Relaxed structures: Ti6Al2P

One point defect at a time was put into Ti6Al2P: Ti vacancy (14-fold site); Ti vacancy (13-fold site). The perfect cell has 54 atoms. Its lattice was held, and the atoms relaxed.

A neutral Ti vacancy (14-fold site) in Ti6Al2P (P-62m), 54-atom cell, relaxed in r2SCAN (doubtful: the result may have an error that comes from the set-up or the analysis):
53
Lattice="7.1305 0 6.6195 -3.5652 6.1752 6.6195 -3.5652 -6.1752 6.6195" pbc="T T T"
P -0.001 0.001 1.667
Ti -1.417 -2.392 4.992
P -0.01 0.018 4.998
Ti 2.78 0.031 4.992
Ti -1.382 2.394 4.968
Ti -2.677 -4.581 6.615
Al -0.019 -4.118 6.618
Al 3.576 -2.043 6.618
Ti 0.909 -1.575 6.632
Ti -1.88 -0.025 6.634
Ti 5.306 0.028 6.615
Ti 0.962 1.615 6.634
Ti -2.66 4.607 6.614
Ti 2.184 -3.783 8.237
Ti -1.404 -2.392 8.27
Ti -4.33 0.023 8.329
P -0.011 0.02 8.273
Ti 2.773 0.02 8.27
Ti -1.391 2.41 8.276
Ti 2.145 3.761 8.329
Ti -2.643 -4.596 9.946
Al 0.01 -4.118 9.929
Al -3.574 -2.052 9.904
Al 3.561 -2.068 9.929
Ti 0.919 -1.592 9.901
Ti 5.302 -0.009 9.946
Al 3.564 2.07 9.904
Ti -1.799 0.009 9.98
Ti 0.892 1.563 9.98
Al -3.565 2.075 9.954
Al -0.015 4.125 9.954
Ti -2.659 4.606 9.96
Ti 2.218 -3.842 11.501
Ti -1.402 -2.416 11.529
Ti 2.794 0.006 11.529
P 0.054 -0.094 11.649
Ti -4.372 0.001 11.569
Ti -1.387 2.403 11.621
Ti 2.185 3.787 11.569
Al -3.565 -2.048 13.236
Ti -1.837 0 13.22
Ti 0.918 1.591 13.22
Al 3.556 2.064 13.236
Al 0.072 -4.008 13.252
Al 3.435 -2.066 13.252
P 0.043 -0.074 14.806
Ti -4.371 -0.003 14.89
Ti 2.188 3.784 14.89
Ti 2.223 -3.85 14.972
Ti 0.919 -1.592 16.538
Ti -1.794 -0.006 16.483
Ti 0.902 1.551 16.483
P -0.003 0.004 18.181

A neutral Ti vacancy (14-fold site) in Ti6Al2P (P-62m), 54-atom cell, relaxed in PBEsol (doubtful: the result may have an error that comes from the set-up or the analysis):
53
Lattice="7.0718 0 6.5913 -3.5359 6.1244 6.5913 -3.5359 -6.1244 6.5913" pbc="T T T"
P 0.001 -0.002 1.661
Ti -1.36 2.356 4.946
Ti -1.4 -2.351 4.973
P -0.012 0.02 4.984
Ti 2.736 0.038 4.973
Ti -2.662 -4.543 6.583
Al -0.024 -4.084 6.588
Al 3.549 -2.021 6.588
Ti 0.901 -1.561 6.607
Ti -1.868 -0.029 6.611
Ti 5.265 0.034 6.583
Ti 0.96 1.603 6.611
Ti -2.639 4.571 6.585
Ti 2.178 -3.772 8.196
Ti -1.385 -2.351 8.233
P -0.013 0.022 8.241
Ti 2.729 0.023 8.233
Ti -1.368 2.369 8.247
Ti -4.314 0.028 8.283
Ti 2.133 3.75 8.283
Ti -2.624 -4.561 9.907
Al 0.01 -4.086 9.882
Al 3.534 -2.052 9.882
Al -3.542 -2.033 9.859
Ti 0.911 -1.578 9.859
Ti -1.777 0.009 9.949
Ti 5.262 -0.008 9.907
Ti 0.881 1.543 9.949
Al -3.536 2.057 9.918
Al 3.532 2.051 9.859
Al -0.014 4.091 9.918
Ti -2.639 4.57 9.925
Ti 2.213 -3.833 11.447
Ti -1.383 -2.379 11.489
Ti -4.362 -0.002 11.517
Ti 2.752 0.008 11.489
Ti 2.183 3.777 11.517
P 0.062 -0.107 11.617
Ti -1.363 2.361 11.576
Al 0.085 -3.948 13.196
Al -3.544 -2.037 13.18
Al 3.377 -2.048 13.196
Ti -1.836 -0.003 13.162
Ti 0.921 1.588 13.162
Al 3.536 2.051 13.18
P 0.05 -0.086 14.72
Ti -4.359 -0.006 14.83
Ti 2.185 3.773 14.83
Ti 2.218 -3.842 14.908
Ti -1.771 -0.007 16.399
Ti 0.892 1.53 16.399
Ti 0.912 -1.58 16.457
P -0.001 0.001 18.097

A neutral Ti vacancy (13-fold site) in Ti6Al2P (P-62m), 54-atom cell, relaxed in r2SCAN (doubtful: the result may have an error that comes from the set-up or the analysis):
53
Lattice="7.1305 0 6.6195 -3.5652 6.1752 6.6195 -3.5652 -6.1752 6.6195" pbc="T T T"
P 0.085 -0.147 1.662
Ti -1.461 -2.366 5.022
P -0.029 0.05 4.975
Ti 2.78 0.082 5.022
Ti -1.394 2.414 4.991
Ti 0.906 -1.57 6.597
Ti -1.843 -0.001 6.649
Ti 0.922 1.595 6.649
Al -3.555 2.057 6.619
Al -0.004 4.107 6.619
Ti -2.628 4.551 6.579
Ti -2.703 -4.622 6.679
Ti 5.354 0.03 6.679
Al -3.638 -2.114 6.817
Al 3.65 2.094 6.817
Ti 2.169 -3.757 8.207
Ti -1.304 -2.375 8.247
Ti 2.709 -0.058 8.247
P -0.002 0.003 8.281
Ti -4.394 0.095 8.301
Ti -1.391 2.41 8.337
Ti 2.115 3.853 8.301
Al -3.608 -2.125 9.756
Al 3.644 2.062 9.756
Ti -2.678 -4.614 9.873
Al -0.005 -4.12 9.891
Al 3.57 -2.056 9.891
Ti 0.923 -1.599 9.925
Ti -1.834 -0.018 9.934
Ti 5.335 0.012 9.873
Ti 0.933 1.579 9.934
Al -3.583 2.07 10.005
Al -0.001 4.138 10.005
Ti -2.644 4.58 10.018
Ti -4.39 -0.063 11.532
Ti 2.25 3.771 11.532
Ti 2.167 -3.754 11.559
Ti -1.389 -2.445 11.579
P 0.008 -0.014 11.569
Ti 2.812 -0.02 11.579
Ti -1.367 2.367 11.587
Ti -1.836 -0.006 13.199
Ti 0.923 1.587 13.199
Al -3.597 2.034 13.186
Al 0.037 4.132 13.186
Ti 0.896 -1.552 13.271
Ti -4.356 -0.019 14.893
P -0.027 0.046 14.878
Ti 2.194 3.763 14.893
Ti 0.898 -1.556 16.486
Ti -1.828 0.028 16.555
Ti 0.89 1.598 16.555
P -0.006 0.01 18.206

A neutral Ti vacancy (13-fold site) in Ti6Al2P (P-62m), 54-atom cell, relaxed in PBEsol (doubtful: the result may have an error that comes from the set-up or the analysis):
53
Lattice="7.0718 0 6.5913 -3.5359 6.1244 6.5913 -3.5359 -6.1244 6.5913" pbc="T T T"
P 0.095 -0.164 1.658
Ti -1.434 -2.33 5.001
P -0.025 0.044 4.958
Ti 2.735 0.077 5.001
Ti -1.369 2.371 4.969
Ti -2.604 4.511 6.542
Ti 0.9 -1.56 6.575
Ti -1.827 -0.004 6.619
Ti 0.917 1.581 6.619
Al -3.527 2.038 6.587
Al -0.002 4.073 6.587
Ti -2.686 -4.587 6.663
Ti 5.315 0.032 6.663
Al -3.61 -2.095 6.781
Al 3.619 2.079 6.781
Ti 2.16 -3.741 8.181
Ti -1.283 -2.337 8.215
Ti 2.665 -0.058 8.215
P -0.002 0.004 8.247
Ti -4.384 0.097 8.261
Ti -1.368 2.37 8.294
Ti 2.108 3.845 8.261
Al -3.589 -2.113 9.705
Al 3.625 2.052 9.705
Ti -2.66 -4.584 9.83
Ti 5.3 0.011 9.83
Al -0.009 -4.087 9.852
Al 3.544 -2.035 9.852
Ti 0.916 -1.587 9.883
Ti -1.823 -0.023 9.888
Ti 0.931 1.567 9.888
Al -3.552 2.05 9.96
Al 0.001 4.101 9.96
Ti -2.618 4.535 9.982
Ti 2.161 -3.744 11.51
Ti -1.369 -2.405 11.524
Ti -4.377 -0.061 11.486
P 0.006 -0.011 11.515
Ti 2.768 -0.017 11.524
Ti -1.345 2.33 11.536
Ti 2.241 3.76 11.486
Ti -1.822 -0.003 13.141
Ti 0.914 1.577 13.141
Al -3.57 2.018 13.134
Al 0.037 4.101 13.134
Ti 0.886 -1.534 13.208
Ti -4.338 -0.022 14.83
P -0.028 0.049 14.813
Ti 2.188 3.746 14.83
Ti 0.883 -1.53 16.427
Ti -1.813 0.029 16.485
Ti 0.881 1.585 16.485
P -0.009 0.016 18.134
